BaRaPb2F8 (P4/mmm)

BaRaPb2F8 was derived from RaF2 (Fm-3m) by replacing 25% of the Ra by Ba in an ordered pattern, then replacing 66.7% of the Ra by Pb in an ordered pattern.

HSE06: hybrid DFT (our DFT code), gave the structure
r2SCAN: meta-GGA DFT (our DFT code), relaxed for itself
PBE0-1/3+SOC: hybrid DFT (our DFT code), relaxed for itself

Computing times, on virtual CPUs of a shared AMD EPYC server
Method | k-points | One run
HSE06 (our DFT code) | 4×4×4 | 2 min on 4 CPUs
r2SCAN (our DFT code) | 4×4×4 | 51 s on 1 CPU
SCAN (VASP) | 4×4×4 | not given
TASK (VASP) | 4×4×4 | not given
PBE0-1/3+SOC (our DFT code) | 3×3×3 | 4.1 min on 16 CPUs
HSE06+BSE (VASP) | 3×3×3 | not given
One run is the wall time to compute the 12-atom cell from scratch, at fixed geometry with those k-points, plus any analysis of its bands, orbitals and charges, which differs between methods. Semilocal runs correct the energies, forces and stresses of PBE0-1/3+SOC (our DFT code) for a coarse k-mesh, and a single run's time leaves them out. The time of a method with +BSE in its name includes its semilocal bands and screening, but not the run whose gap it borrows.

The PBE0-1/3+SOC k-mesh misses a band edge, which was reached by a step of 0.25 eV along the r2SCAN bands. PBE0-1/3 is a global hybrid on PBE, with a third of exact exchange in place of PBE0's quarter. PBE0-1/3 typically makes a semiconductor's gap 1.1 eV too wide.

data_BaRaPb2F8
_symmetry_space_group_name_H-M 'P4/mmm'
_symmetry_Int_Tables_number 123
_cell_length_a 6.123
_cell_length_b 6.123
_cell_length_c 6.132
_cell_angle_alpha 90
_cell_angle_beta 90
_cell_angle_gamma 90
loop_
_atom_site_label
_atom_site_fract_x
_atom_site_fract_y
_atom_site_fract_z
F1 0.2466 0.2466 0.2625
Ba1 0 0 0
Pb1 0 0.5 0.5
Ra1 0.5 0.5 0

Property | HSE06 | r2SCAN | PBE0-1/3+SOC
Band gap (eV) | 5.28 | 4.32 | 6.31
Formation energy (eV/atom) | −3.175 | −3.330 | n/a
Volume per atom (Å³) | 19.16 | 18.96 | 18.96
Bulk modulus (GPa) | n/a | n/a | 65
Harmonic-mean electron mass (m_e) | n/a | 0.516 | n/a
Harmonic-mean hole mass (m_e) | n/a | 2.62 | n/a

In HSE06 the gap is direct in this ordered cell. Excitons were added by the Bethe-Salpeter equation (HSE06+BSE, in VASP), on PBEsol bands moved rigidly to the gap of HSE06. The equation's k-mesh and limited bands can put its refractive index 5% off, or 10% near the absorption edge. HSE06's gap is often 1 to 3 eV too narrow in a wide-gap crystal, and about 1 eV in a thin film, which puts the excitons too low by as much, and an index up to 15% too high. In HSE06+BSE, the mean refractive index at 589 nm is 1.85.

At 0 K, HSE06 finds it unstable, with imaginary vibration at the zone centre (down to 44i cm⁻¹), though PBEsol in our DFT code finds no imaginary vibration at the zone centre. Its HSE06 energy of mixing from BaRa3F8 and BaPb3F8 in the Pm-3m structure is +9 meV/atom.